Relaxed structures: Sr9CaSi6

In Sr9CaSi6, one Sr atom in 18 (4-fold site) was replaced by Sc or Ba. All runs used one cell of 32 atoms, in which the atoms and the lattice relaxed.

Sr9CaSi6 (C2/m), relaxed in r2SCAN:
{"group": "C2/m", "cell": {"a": 11.344, "b": 15.846, "c": 8.022, "beta": 134.99}, "sites": [["Ca", "2b", 0, 0.5, 0], ["Si", "4g", 0, 0.2493, 0], ["Si", "4i", 0.1053, 0.5, 0.7175], ["Si", "4i", 0.1122, 0, 0.5068], ["Sr", "2a", 0, 0, 0], ["Sr", "8j", 0.1796, 0.361, 0.4956], ["Sr", "8j", 0.184, 0.139, 0.8635]]}

Sr9CaSi6 (C2/m), relaxed in r2SCAN+SOC:
{"group": "C2/m", "cell": {"a": 11.331, "b": 15.867, "c": 8.014, "beta": 134.98}, "sites": [["Ca", "2b", 0, 0.5, 0], ["Si", "4g", 0, 0.2493, 0], ["Si", "4i", 0.1054, 0.5, 0.7177], ["Si", "4i", 0.1123, 0, 0.5067], ["Sr", "2a", 0, 0, 0], ["Sr", "8j", 0.1794, 0.361, 0.4956], ["Sr", "8j", 0.1839, 0.139, 0.8634]]}

Sr9CaSi6 (started in C2/m), relaxed in HSEsol:
{"group": "I4/m", "cell": {"a": 7.959, "c": 15.643}, "sites": [["Ca", "2b", 0, 0, 0.5], ["Si", "4e", 0, 0, 0.2495], ["Si", "8h", 0.1061, 0.3876, 0.5], ["Sr", "2a", 0, 0, 0], ["Sr", "16i", 0.1794, 0.6835, 0.3611]]}

Sr9CaSi6 (started in C2/m), relaxed in HSE06:
{"group": "I4/m", "cell": {"a": 8.028, "c": 15.819}, "sites": [["Ca", "2b", 0, 0, 0.5], ["Si", "4e", 0, 0, 0.2495], ["Si", "8h", 0.1059, 0.3878, 0.5], ["Sr", "2a", 0, 0, 0], ["Sr", "16i", 0.1795, 0.6838, 0.3615]]}

Sc substituting for Sr (4-fold site) in Sr9CaSi6 (C2/m), 1 in 18, relaxed in r2SCAN:
{"group": "C2/m", "cell": {"a": 11.164, "b": 15.988, "c": 11.166, "beta": 90.02}, "sites": [["Ca", "2b", 0, 0.5, 0], ["Ca", "2c", 0, 0, 0.5], ["Sc", "2a", 0, 0, 0], ["Si", "4g", 0, 0.2506, 0], ["Si", "4h", 0, 0.2526, 0.5], ["Si", "4i", 0.1343, 0, 0.7633], ["Si", "4i", 0.1435, 0.5, 0.2445], ["Si", "4i", 0.236, 0, 0.1352], ["Si", "4i", 0.244, 0, 0.3572], ["Sr", "2d", 0, 0.5, 0.5], ["Sr", "8j", 0.0682, 0.1421, 0.2486], ["Sr", "8j", 0.0703, 0.3613, 0.7519], ["Sr", "8j", 0.2469, 0.14, 0.5706], ["Sr", "8j", 0.2473, 0.1409, 0.9322]]}

Sc substituting for Sr (4-fold site) in Sr9CaSi6 (C2/m), 1 in 18, relaxed in PBEsol:
{"group": "C2/m", "cell": {"a": 11.022, "b": 15.783, "c": 11.026, "beta": 90.03}, "sites": [["Ca", "2b", 0, 0.5, 0], ["Ca", "2c", 0, 0, 0.5], ["Sc", "2a", 0, 0, 0], ["Si", "4g", 0, 0.2505, 0], ["Si", "4h", 0, 0.2526, 0.5], ["Si", "4i", 0.1332, 0, 0.764], ["Si", "4i", 0.1432, 0.5, 0.245], ["Si", "4i", 0.2352, 0, 0.1341], ["Si", "4i", 0.2444, 0, 0.3575], ["Sr", "2d", 0, 0.5, 0.5], ["Sr", "8j", 0.0687, 0.1429, 0.2484], ["Sr", "8j", 0.0709, 0.3607, 0.7522], ["Sr", "8j", 0.2465, 0.1406, 0.5709], ["Sr", "8j", 0.2467, 0.1418, 0.9316]]}

Sc substituting for Sr (4-fold site) in Sr9CaSi6 (C2/m), 1 in 18, relaxed in r2SCAN+SOC:
{"group": "C2/m", "cell": {"a": 11.162, "b": 15.99, "c": 11.166, "beta": 90.02}, "sites": [["Ca", "2b", 0, 0.5, 0], ["Ca", "2c", 0, 0, 0.5], ["Sc", "2a", 0, 0, 0], ["Si", "4g", 0, 0.2507, 0], ["Si", "4h", 0, 0.2525, 0.5], ["Si", "4i", 0.1342, 0, 0.7634], ["Si", "4i", 0.1434, 0.5, 0.2445], ["Si", "4i", 0.236, 0, 0.1351], ["Si", "4i", 0.244, 0, 0.3573], ["Sr", "2d", 0, 0.5, 0.5], ["Sr", "8j", 0.0681, 0.142, 0.2486], ["Sr", "8j", 0.0702, 0.3614, 0.752], ["Sr", "8j", 0.2468, 0.1398, 0.5705], ["Sr", "8j", 0.2472, 0.1408, 0.9323]]}

Sc substituting for Sr (4-fold site) in Sr9CaSi6 (C2/m), 1 in 18, relaxed in HSEsol:
{"group": "C2/m", "cell": {"a": 11.053, "b": 15.822, "c": 11.055, "beta": 90.02}, "sites": [["Ca", "2b", 0, 0.5, 0], ["Ca", "2c", 0, 0, 0.5], ["Sc", "2a", 0, 0, 0], ["Si", "4g", 0, 0.2498, 0], ["Si", "4h", 0, 0.2525, 0.5], ["Si", "4i", 0.1335, 0, 0.7642], ["Si", "4i", 0.1433, 0.5, 0.2447], ["Si", "4i", 0.2352, 0, 0.1342], ["Si", "4i", 0.2443, 0, 0.3573], ["Sr", "2d", 0, 0.5, 0.5], ["Sr", "8j", 0.0686, 0.1424, 0.2487], ["Sr", "8j", 0.0707, 0.3612, 0.752], ["Sr", "8j", 0.2468, 0.14, 0.5708], ["Sr", "8j", 0.2473, 0.1413, 0.9316]]}

Sc substituting for Sr (4-fold site) in Sr9CaSi6 (C2/m), 1 in 18, relaxed in HSE06:
{"group": "C2/m", "cell": {"a": 11.147, "b": 15.997, "c": 11.149, "beta": 90.02}, "sites": [["Ca", "2b", 0, 0.5, 0], ["Ca", "2c", 0, 0, 0.5], ["Sc", "2a", 0, 0, 0], ["Si", "4g", 0, 0.25, 0], ["Si", "4h", 0, 0.2524, 0.5], ["Si", "4i", 0.1337, 0, 0.7643], ["Si", "4i", 0.1435, 0.5, 0.2447], ["Si", "4i", 0.2351, 0, 0.1345], ["Si", "4i", 0.2442, 0, 0.3571], ["Sr", "2d", 0, 0.5, 0.5], ["Sr", "8j", 0.0685, 0.1421, 0.2486], ["Sr", "8j", 0.0705, 0.3613, 0.752], ["Sr", "8j", 0.2468, 0.1398, 0.5707], ["Sr", "8j", 0.2473, 0.141, 0.9318]]}

Ba substituting for Sr (4-fold site) in Sr9CaSi6 (C2/m), 1 in 18, relaxed in r2SCAN:
{"group": "C2/m", "cell": {"a": 11.378, "b": 15.864, "c": 11.37, "beta": 90.0}, "sites": [["Ba", "2a", 0, 0, 0], ["Ca", "2b", 0, 0.5, 0], ["Ca", "2c", 0, 0, 0.5], ["Si", "4g", 0, 0.2499, 0], ["Si", "4h", 0, 0.2505, 0.5], ["Si", "4i", 0.1413, 0.5, 0.247], ["Si", "4i", 0.143, 0, 0.7419], ["Si", "4i", 0.2421, 0.5, 0.8571], ["Si", "4i", 0.247, 0, 0.3588], ["Sr", "2d", 0, 0.5, 0.5], ["Sr", "8j", 0.0681, 0.3602, 0.752], ["Sr", "8j", 0.0691, 0.1399, 0.254], ["Sr", "8j", 0.2457, 0.3599, 0.0693], ["Sr", "8j", 0.2482, 0.1397, 0.5679]]}

Ba substituting for Sr (4-fold site) in Sr9CaSi6 (C2/m), 1 in 18, relaxed in PBEsol:
{"group": "C2/m", "cell": {"a": 11.193, "b": 15.707, "c": 11.184, "beta": 90.0}, "sites": [["Ba", "2a", 0, 0, 0], ["Ca", "2b", 0, 0.5, 0], ["Ca", "2c", 0, 0, 0.5], ["Si", "4g", 0, 0.2494, 0], ["Si", "4h", 0, 0.2506, 0.5], ["Si", "4i", 0.1406, 0.5, 0.7533], ["Si", "4i", 0.1424, 0, 0.2581], ["Si", "4i", 0.2422, 0.5, 0.1423], ["Si", "4i", 0.2469, 0, 0.6406], ["Sr", "2d", 0, 0.5, 0.5], ["Sr", "8j", 0.0697, 0.3582, 0.2481], ["Sr", "8j", 0.0704, 0.1418, 0.7462], ["Sr", "8j", 0.246, 0.358, 0.9293], ["Sr", "8j", 0.2484, 0.1417, 0.4305]]}

Ba substituting for Sr (4-fold site) in Sr9CaSi6 (C2/m), 1 in 18, relaxed in r2SCAN+SOC:
{"group": "C2/m", "cell": {"a": 11.373, "b": 15.874, "c": 11.366, "beta": 90.0}, "sites": [["Ba", "2a", 0, 0, 0], ["Ca", "2b", 0, 0.5, 0], ["Ca", "2c", 0, 0, 0.5], ["Si", "4g", 0, 0.2499, 0], ["Si", "4h", 0, 0.2504, 0.5], ["Si", "4i", 0.1412, 0.5, 0.247], ["Si", "4i", 0.1429, 0, 0.7419], ["Si", "4i", 0.2422, 0.5, 0.8572], ["Si", "4i", 0.2472, 0, 0.3588], ["Sr", "2d", 0, 0.5, 0.5], ["Sr", "8j", 0.0681, 0.3603, 0.752], ["Sr", "8j", 0.0691, 0.1398, 0.254], ["Sr", "8j", 0.2458, 0.3601, 0.0693], ["Sr", "8j", 0.2482, 0.1396, 0.568]]}

Ba substituting for Sr (4-fold site) in Sr9CaSi6 (C2/m), 1 in 18, relaxed in HSEsol:
{"group": "C2/m", "cell": {"a": 11.301, "b": 15.627, "c": 11.299, "beta": 90.0}, "sites": [["Ba", "2a", 0, 0, 0], ["Ca", "2b", 0, 0.5, 0], ["Ca", "2c", 0, 0, 0.5], ["Si", "4g", 0, 0.2504, 0], ["Si", "4h", 0, 0.2501, 0.5], ["Si", "4i", 0.1407, 0.5, 0.7528], ["Si", "4i", 0.1426, 0, 0.2575], ["Si", "4i", 0.2427, 0.5, 0.1425], ["Si", "4i", 0.2471, 0, 0.6407], ["Sr", "2d", 0, 0.5, 0.5], ["Sr", "8j", 0.0682, 0.3608, 0.248], ["Sr", "8j", 0.069, 0.1394, 0.7461], ["Sr", "8j", 0.2459, 0.3605, 0.9307], ["Sr", "8j", 0.2483, 0.1392, 0.4321]]}

Ba substituting for Sr (4-fold site) in Sr9CaSi6 (C2/m), 1 in 18, relaxed in HSE06:
{"group": "C2/m", "cell": {"a": 11.404, "b": 15.799, "c": 11.402, "beta": 90.0}, "sites": [["Ba", "2a", 0, 0, 0], ["Ca", "2b", 0, 0.5, 0], ["Ca", "2c", 0, 0, 0.5], ["Si", "4g", 0, 0.2503, 0], ["Si", "4h", 0, 0.2501, 0.5], ["Si", "4i", 0.1408, 0.5, 0.7527], ["Si", "4i", 0.1426, 0, 0.2574], ["Si", "4i", 0.2427, 0.5, 0.1426], ["Si", "4i", 0.2472, 0, 0.6409], ["Sr", "2d", 0, 0.5, 0.5], ["Sr", "8j", 0.068, 0.3613, 0.248], ["Sr", "8j", 0.0689, 0.139, 0.7459], ["Sr", "8j", 0.2456, 0.3609, 0.9309], ["Sr", "8j", 0.2481, 0.1386, 0.4322]]}
